Computed properties of C4Cl3CoO4Pb (R3)

C4Cl3CoO4Pb was modelled from C4Cl3CoO4Sn (R3) by replacing Sn by Pb.

How was it computed?
HSE06+D3: hybrid DFT (VASP), gave the structure
r2SCAN+D3(BJ): meta-GGA DFT (our DFT code), relaxed for itself

Computing times, on virtual CPUs of a shared AMD EPYC server
Method | k-points | One run
HSE06+D3 (VASP) | 2×2×2 | not given
r2SCAN+D3(BJ) (our DFT code) | 4×4×4 | 51 s on 1 CPU
r2SCAN (VASP) | 4×4×4 | not given
MGGAC (VASP) | 4×4×4 | not given
M11 (VASP) | 3×3×3 | not given
HSE06+BSE (VASP) | 5×5×5 | not given
One run is the wall time to compute the 13-atom cell from scratch, at fixed geometry with those k-points, plus any analysis of its bands, orbitals and charges, which differs between methods. Semilocal runs correct the energies, forces and stresses of HSE06+D3 (VASP) for a coarse k-mesh, and a single run's time leaves them out. The time of a method with +BSE in its name includes its semilocal bands and screening, but not the run whose gap it borrows.

The properties listed below are for a state with no moment on Co. Spin-orbit coupling is left out of the properties listed below, though the crystal holds Pb. The formation energy's elemental references include diamond-cubic C. HSE06+D3 (VASP): In tests on layered crystals, this functional mostly had a layer's own lattice within 1%, but put the layers 2 to 3% too far apart. The HSE06+D3 k-mesh is coarse, which can put its gap about 0.1 eV off.

Where are the atoms?
{"space_group": "R3 (No. 146, hexagonal axes)", "abc_angstrom": [10.103, 10.103, 9.42], "angles": [90, 90, 120], "sites": [["C", "9b", 0.0482, 0.1972, 0.2589], ["C", "3a", 0, 0, 0.4579], ["O", "9b", 0.0784, 0.3217, 0.2533], ["O", "3a", 0, 0, 0.5782], ["Cl", "9b", 0.4516, 0.3329, 0.2129], ["Co", "3a", 0, 0, 0.2702], ["Pb", "3a", 0, 0, 0.9972]]}

What does the calculation predict?
Property | Method and value
Band gap (eV) | HSE06+D3 gives 3.50, r2SCAN+D3(BJ) gives 2.13
Formation energy (eV/atom) | r2SCAN+D3(BJ) gives −0.794
Volume per atom (Å³) | HSE06+D3 gives 21.35, r2SCAN+D3(BJ) gives 20.13
Harmonic-mean electron mass (m_e) | r2SCAN+D3(BJ) gives 2.339

In HSE06+D3 the conduction edge is mainly Co d, Cl p and Pb s. M11 typically makes a semiconductor's gap 4.2 eV too wide. The hybrid M11 in the program VASP disagrees on the band gap, giving 8.36 eV. MGGAC in the program VASP disagrees on the harmonic-mean electron mass, giving 3.380 m_e. The machine-learned potential MACE-MPA-0+D3(BJ) has no result, as it relaxes the crystal to another structure. Excitons were added by the Bethe-Salpeter equation (HSE06+BSE, in VASP), on r2SCAN bands moved rigidly to the gap of HSE06+D3. In tests, such excitons' binding energies lay 10 to 90% above those of published calculations. The ions are held still. In a polar crystal their screening weakens the real binding, at times severalfold if it is well under 1 eV. HSE06's gap is often 1 to 3 eV too narrow in a wide-gap crystal, and about 1 eV in a thin film, which puts the excitons too low by as much, and an index up to 15% too high. In HSE06+BSE, the lowest direct exciton's binding energy is 2.30 eV and the lowest bright exciton's energy is 2.45 eV. The binding energy counts from the smallest direct gap, and that exciton is dark or weak.

What is known of its stability?
At 0 K, HSE06+D3 finds no imaginary vibration at the zone centre.